Tetragonal CaCoSn from first principles

This crystal was built from CaCoSi (P4/nmm) by replacing Si by Sn.

Method
PBEsol: plane-wave DFT (VASP), gave the structure
MACE-MPA-0: machine-learned potential, relaxed for itself
r2SCAN: meta-GGA DFT (GPAW), at the PBEsol geometry

Computing times, on virtual CPUs of a shared Intel Xeon server
Method | k-points | One run
PBEsol (VASP) | 10×10×5 | not given
r2SCAN (GPAW) | 10×10×5 | 8.9 min on 8 CPUs
v2-sregTM (VASP) | 10×10×5 | not given
MACE-MPA-0 | n/a | under 1 s on 1 CPU
One run is the wall time to compute the 6-atom cell from scratch, at fixed geometry with those k-points, plus any analysis of its bands, orbitals and charges, which differs between methods.

The density of states is a broadened average over interpolated bands, and can be 20% or more from the value at the Fermi level itself. The spins were started parallel, and another order may lie lower.

Structure
The crystal is tetragonal (P4/nmm). Its primitive cell in extended XYZ format, in Å:
6
Lattice="4.3687 0 0 0 4.3687 0 0 0 6.7753" pbc="T T T"
Sn 2.184 0 5.464
Sn 0 2.184 1.311
Ca 2.184 0 2.089
Ca 0 2.184 4.687
Co 0 0 0
Co 2.184 2.184 0

Properties
Property | Method and value
Formation energy (eV/atom) | PBEsol gives −0.352, MACE-MPA-0 gives −0.330
Spin moment per atom (μB) | PBEsol gives 0.19, r2SCAN gives 0.43
Volume per atom (Å³) | PBEsol gives 21.55, MACE-MPA-0 gives 22.43
Bulk modulus (GPa) | MACE-MPA-0 gives 45
Density of states within 0.4 eV of E_F (states/eV per atom) | PBEsol gives 0.81, r2SCAN gives 0.66

It has no band gap in PBEsol, and the states at the Fermi level are mainly Co d.

Stability
At 0 K, MACE-MPA-0 finds no imaginary vibration in a supercell of 48 atoms.